Hexagonal Co6Ge4C from first principles

The starting structure is that of Rh6BSn4 (P63/mmc), with Rh replaced by Co, Sn replaced by Ge, and B replaced by C.

Method
VASP relaxed the atoms and the lattice in PBE, with PBE PAW potentials (C, Co, Ge_d), a 520 eV cutoff, Gaussian smearing of 0.1 eV and 6×6×2 k-points along the computed cell's own vectors. The spins are collinear and spin–orbit coupling is left out, so no moment has an orbital part. An atom's moment is the part within a sphere round it, so the atoms' moments needn't add up to the cell's.

Computing times, on virtual CPUs of a shared Intel Xeon server
Method | k-points | Work | Runs | Total CPU time
PBE (VASP) | 6×6×2 | 1 cell of 22 atoms, relaxed | 4 | 3.3 h
A total includes any relaxation, mostly from another method's geometry, and further runs for band edges, spin states, other properties or references, whose cells and meshes can differ.

The PBE formation energy is against the pure elements, each relaxed by the same method, and has no fitted corrections. In a test on known compounds, such values lay typically 0.05 eV per atom from measured enthalpies, and over 0.18 in one case of ten. It doesn't show whether the crystal is stable against other compounds.

Results
Property | Method and value
Net spin moment of the 22-atom cell | PBE gives 0.00 μB
Formation energy | PBE gives −0.157 eV/atom
Volume | PBE gives 12.46 Å³ per atom

In PBE the state given has no atom with a moment of 0.1 μB or more, and no gap or one of under 0.1 eV. Its spins started with sizes of 2.5 μB on Co. The crystal was first relaxed from a start with parallel spins, and two other patterns of signs were then tried at that geometry. Both ended with much the same moments as the first. An order that wasn't tried may lie lower. The relaxation kept the symmetry of the atoms and their starting spins. Any distortions of under 0.02 Å were then averaged out.

Structure
The crystal is hexagonal (P63/mmc). Its 22-atom cell in POSCAR format:
Co6Ge4C
1.0
5.0331 0 0
-2.5166 4.3588 0
0 0 12.4989
C Co Ge
2 12 8
Direct
0 0 0
0 0 0.5
0.1675 0.8325 0.9058
0.1675 0.335 0.9058
0.665 0.8325 0.9058
0.335 0.1675 0.4058
0.8325 0.1675 0.0942
0.8325 0.1675 0.4058
0.1675 0.8325 0.5942
0.335 0.1675 0.0942
0.8325 0.665 0.0942
0.1675 0.335 0.5942
0.665 0.8325 0.5942
0.8325 0.665 0.4058
0 0 0.25
0 0 0.75
0.6667 0.3333 0.25
0.3333 0.6667 0.75
0.6667 0.3333 0.9231
0.3333 0.6667 0.4231
0.3333 0.6667 0.0769
0.6667 0.3333 0.5769

Spin moments in μB, in the same order of atoms:
PBE: 0.00 0.00 0.00 0.00 0.00 0.00 0.00 0.00 0.00 0.00 0.00 0.00 0.00 0.00 0.00 0.00 0.00 0.00 0.00 0.00 0.00 0.00